Relaxed structures: MoRu

In MoRu, every Mo atom was replaced by Ti, Nb or Ta. Each began in the structure of MoRu, and the atoms and the lattice relaxed within its symmetry.

MoRu (Pmmn), relaxed in SG4 (VASP):
{"group": "Pmmn", "origin": 2, "cell": {"a": 2.692, "b": 4.435, "c": 4.82}, "sites": [["Mo", "2b", 0.25, 0.75, 0.8926], ["Ru", "2a", 0.25, 0.25, 0.593]]}

MoRu (Pmmn), relaxed in r2SCAN+rVV10 (VASP):
{"group": "Pmmn", "origin": 2, "cell": {"a": 2.697, "b": 4.45, "c": 4.863}, "sites": [["Mo", "2b", 0.25, 0.75, 0.8869], ["Ru", "2a", 0.25, 0.25, 0.5979]]}

TiRu (Cmmm), relaxed in PBEsol (our DFT code):
{"group": "Cmmm", "cell": {"a": 3.062, "b": 4.634, "c": 4.035}, "sites": [["Ru", "2d", 0, 0, 0.5], ["Ti", "2b", 0, 0.5, 0]]}

TiRu (Cmmm), relaxed in SG4 (VASP):
{"group": "Cmmm", "cell": {"a": 3.061, "b": 4.624, "c": 4.046}, "sites": [["Ru", "2d", 0, 0, 0.5], ["Ti", "2b", 0, 0.5, 0]]}

TiRu (Cmmm), relaxed in r2SCAN+rVV10 (VASP):
{"group": "Cmmm", "cell": {"a": 3.092, "b": 4.664, "c": 4.036}, "sites": [["Ru", "2d", 0, 0, 0.5], ["Ti", "2b", 0, 0.5, 0]]}

NbRu (Pmmn), unstable to distortion according to a learned potential, relaxed in SG4 (VASP):
{"group": "Pmmn", "origin": 2, "cell": {"a": 2.835, "b": 4.613, "c": 4.769}, "sites": [["Nb", "2b", 0.25, 0.75, 0.88], ["Ru", "2a", 0.25, 0.25, 0.6057]]}

NbRu (Pmmn), unstable to distortion according to a learned potential, relaxed in r2SCAN+rVV10 (VASP):
{"group": "Pmmn", "origin": 2, "cell": {"a": 2.892, "b": 4.692, "c": 4.754}, "sites": [["Nb", "2b", 0.25, 0.75, 0.8741], ["Ru", "2a", 0.25, 0.25, 0.6124]]}

TaRu (Pmmn), held on the lattice of MoRu, relaxed in SG4 (VASP):
{"group": "Pmmn", "origin": 2, "cell": {"a": 2.692, "b": 4.435, "c": 4.82}, "sites": [["Ru", "2a", 0.25, 0.25, 0.605], ["Ta", "2b", 0.25, 0.75, 0.8817]]}

TaRu (Pmmn), held on the lattice of MoRu, relaxed in r2SCAN+rVV10 (VASP):
{"group": "Pmmn", "origin": 2, "cell": {"a": 2.697, "b": 4.449, "c": 4.863}, "sites": [["Ru", "2a", 0.25, 0.25, 0.6121], ["Ta", "2b", 0.25, 0.75, 0.8759]]}
